RbK2I3 (Immm)

The starting structure is a calculated one from the Alexandria database (agm003429801).

How was it computed?
Our DFT code relaxed the cell in HSE06, with our DFT code's soft PAW datasets, plane waves to 420 eV, Gaussian smearing of 0.02 eV. That geometry also served for r2SCAN+rVV10+SOC (our DFT code). A copy was also relaxed with r2SCAN (our DFT code) and the machine-learned potential PET-OMat-S.

Computing times, on virtual CPUs of a shared Intel Xeon server
Method | k-points | One run
HSE06 (our DFT code) | 5×5×5 | 70 s on 4 CPUs
HSE06 (VASP) | 3×3×3 | not given
r2SCAN (our DFT code) | 5×5×5 | 1.7 min on 1 CPU
r2SCAN+rVV10+SOC (our DFT code) | 5×5×5 | 79 s on 2 CPUs
PET-OMat-S | n/a | under 1 s on 1 CPU
One run is the wall time to compute the 6-atom cell from scratch, at fixed geometry with those k-points, plus any analysis of its bands, orbitals and charges, which differs between methods. Semilocal runs correct the energies, forces and stresses of HSE06 (VASP) for a coarse k-mesh, and a single run's time leaves them out.

The formation energy's elemental references include the I2 molecule.

What does the calculation predict?
Property | HSE06 | r2SCAN | r2SCAN+rVV10+SOC | PET-OMat-S
Band gap (eV) | 4.83 | 4.51 | 4.05 | n/a
Formation energy (eV/atom) | −1.697 | −1.832 | n/a | −1.600
Volume per atom (Å³) | 47.61 | 46.65 | n/a | 48.48
Bulk modulus (GPa) | n/a | n/a | n/a | 10
Harmonic-mean electron mass (m_e) | n/a | 0.343 | 0.341 | n/a
Harmonic-mean hole mass (m_e) | n/a | 1.15 | 1.04 | n/a

In HSE06 the gap is direct; the valence edge is mainly I p; the conduction edge is mainly I s and K s.

What is known of its stability?
At 0 K, PBEsol in our DFT code finds no imaginary vibration at the zone centre.

Where are the atoms?
{"space_group": "Immm (No. 71)", "abc_angstrom": [5.118, 7.261, 15.375], "angles": [90, 90, 90], "sites": [["K", "4i", 0, 0, 0.334], ["Rb", "2a", 0, 0, 0], ["I", "2d", 0, 0.5, 0], ["I", "4j", 0.5, 0, 0.1729]]}

Rb has 6 I at 3.63 to 3.69 Å; K has 6 I at 3.56 to 3.63 Å.